Crystal record: BaSrCeSnO6 (Pmmm)

This crystal was modelled from Ba2CeZrO6 (P4/mmm) by replacing Zr by Sn, then replacing 50% of the Ba by Sr in an ordered pattern.

The geometry is from PBEsol (GPAW, 800 eV cutoff) under symmetry constraints. Single-point runs followed with the hybrid HSEsol (VASP) and PBEsol+U (VASP; U = 4.5 eV on Ce f). Values from the machine-learned potential MACE-MPA-0 follow a separate relaxation.

Computing times, on virtual CPUs of a shared server
Method | k-points | One run
PBEsol (GPAW) | 5×5×6 | 4.1 min on 8 CPUs
PBEsol+U (VASP) | 5×5×6 | not given
r2SCAN (VASP) | 5×5×6 | not given
HSEsol (VASP) | 3×3×4 | not given
MACE-MPA-0 | n/a | 1 s on 1 CPU
One run is the wall time to compute the 10-atom cell from scratch, at fixed geometry with those k-points, plus any analysis of its bands, orbitals and charges, which differs between methods.

A machine-learned potential finds that this structure, once disturbed, distorts and gains at least 37 meV per atom.

data_BaSrCeSnO6
_symmetry_space_group_name_H-M 'Pmmm'
_symmetry_Int_Tables_number 47
_cell_length_a 4.275
_cell_length_b 5.987
_cell_length_c 6
_cell_angle_alpha 90
_cell_angle_beta 90
_cell_angle_gamma 90
loop_
_atom_site_label
_atom_site_fract_x
_atom_site_fract_y
_atom_site_fract_z
O1 0 0.2566 0.2625
O2 0.5 0 0
O3 0.5 0.5 0.5
Sn1 0 0.5 0.5
Sr1 0.5 0 0.5
Ba1 0.5 0.5 0
Ce1 0 0 0

Ce has 6 O at 2.14 to 2.20 Å; Sn has 6 O at 2.04 to 2.14 Å.

Band gap (eV): PBEsol gives 2.34, HSEsol gives 4.40, PBEsol+U gives 2.91
Formation energy (eV/atom): PBEsol gives −2.705, MACE-MPA-0 gives −2.796
Volume per atom (Å³): PBEsol gives 15.36, MACE-MPA-0 gives 15.92

In PBEsol the valence edge is mainly O p and Ce f; the conduction edge is mainly Ce f.

At 0 K, MACE-MPA-0 finds it unstable, with imaginary vibration at the zone centre (down to 126i cm⁻¹).